Computed properties of TiTaNbCo9 (P4mm)

The starting structure is that of TiCo3 (Pm-3m), with 1/3 of the Ti replaced by Nb and 1/3 of the Ti replaced by Ta in one ordered arrangement.

Method
Structure relaxed by PBE in the program VASP. Relaxed separately: the machine-learned potential MACE-MPA-0.

Computing times, on virtual CPUs of a shared server
Method | k-points | One run
PBE (VASP) | 9×9×3 | 3.1 min on 2 CPUs
MACE-MPA-0 | n/a | under 1 s on 1 CPU
One run is the wall time to compute the 12-atom cell from scratch, at fixed geometry with those k-points, plus any analysis of its bands, orbitals and charges, which differs between methods.

The density of states is a broadened average over interpolated bands, and can be 20% or more from the value at the Fermi level itself. The properties listed below are for a state with no moment on Co.

Structure
Tetragonal, P4mm (No. 99), with a = 3.615 Å, c = 10.822 Å
Ti 1a (0, 0, 0.3332)
Co 1b (1/2, 1/2, 0.0009), 2c (0, 1/2, 0.1702), 1b (1/2, 1/2, 0.3335), 2c (0, 1/2, 0.4968), 1b (1/2, 1/2, 0.6657), 2c (0, 1/2, 0.8331)
Nb 1a (0, 0, 0.6637)
Ta 1a (0, 0, 0.0028)

Properties
Method | Formation energy (eV/atom) | Volume per atom (Å³) | Bulk modulus (GPa) | Density of states within 0.4 eV of E_F (states/eV per atom)
PBE | −0.223 | 11.78 | n/a | 1.19
MACE-MPA-0 | −0.220 | 12.02 | 216 | n/a

It has no band gap in PBE, and the states at the Fermi level are mainly Co d.

Stability
At 0 K, MACE-MPA-0 finds no imaginary vibration in a supercell of 48 atoms.